Crystal record: Ni4Br5Cl3 (P1)

Ni4Br5Cl3 was built from PdCl2 (P21/c) by replacing Pd by Ni, then replacing 62.5% of the Cl by Br in an ordered pattern.

Our DFT code relaxed the cell in r2SCAN+rVV10, with our DFT code's soft PAW datasets, plane waves to 500 eV, Gaussian smearing of 0.02 eV. That geometry also served for the hybrid HSE06 (VASP).

Computing times, on virtual CPUs of a shared AMD EPYC server
Method | k-points | One run
r2SCAN+rVV10 (our DFT code) | 5×5×5 | 2.3 min on 2 CPUs
r2SCAN+rVV10 (VASP) | 5×5×5 | not given
SCAN+rVV10 (VASP) | 5×5×5 | not given
r2SCAN (our DFT code) | 5×5×5 | 2.9 min on 1 CPU
Hartree-Fock (our DFT code) | 3×3×3 | 5 min on 2 CPUs
HSE06 (VASP) | 3×3×3 | not given
One run is the wall time to compute the 12-atom cell from scratch, at fixed geometry with those k-points, plus any analysis of its bands, orbitals and charges, which differs between methods.

The properties listed below are for a state with no moment on Ni. The formation energy's elemental references include the Br2 molecule.

data_Ni4Br5Cl3
_symmetry_space_group_name_H-M 'P1'
_symmetry_Int_Tables_number 1
_cell_length_a 6.792
_cell_length_b 6.896
_cell_length_c 7.21
_cell_angle_alpha 102.69
_cell_angle_beta 112.86
_cell_angle_gamma 109.46
loop_
_atom_site_label
_atom_site_fract_x
_atom_site_fract_y
_atom_site_fract_z
Br1 0.1466 0.3891 0.6803
Br2 0.6338 0.8819 0.6783
Br3 0.3571 0.1128 0.3138
Br4 0.8569 0.6159 0.3265
Br5 0.709 0.4701 0.8205
Cl1 0.1852 0.9779 0.8129
Cl2 0.8122 0.0264 0.1867
Cl3 0.3052 0.5257 0.1839
Ni1 0.9998 0.0026 0.5006
Ni2 0.4988 0.4983 0.4934
Ni3 0.9961 0.9991 0.9975
Ni4 0.4995 0.5001 0.0053

At 0 K, rVV10 in our DFT code finds no imaginary vibration at the zone centre. Its r2SCAN+rVV10 energy of mixing from NiCl2 and NiBr2 in the P21/c structure is +3 meV/atom.

Band gap (eV): r2SCAN+rVV10 gives 0.15, HSE06 gives 2.14
Formation energy (eV/atom): r2SCAN+rVV10 gives −0.626
Volume per atom (Å³): r2SCAN+rVV10 gives 22.39

Hartree-Fock typically makes a semiconductor's gap 5.9 eV too wide. Hartree-Fock in our DFT code disagrees on the band gap, giving 13.07 eV.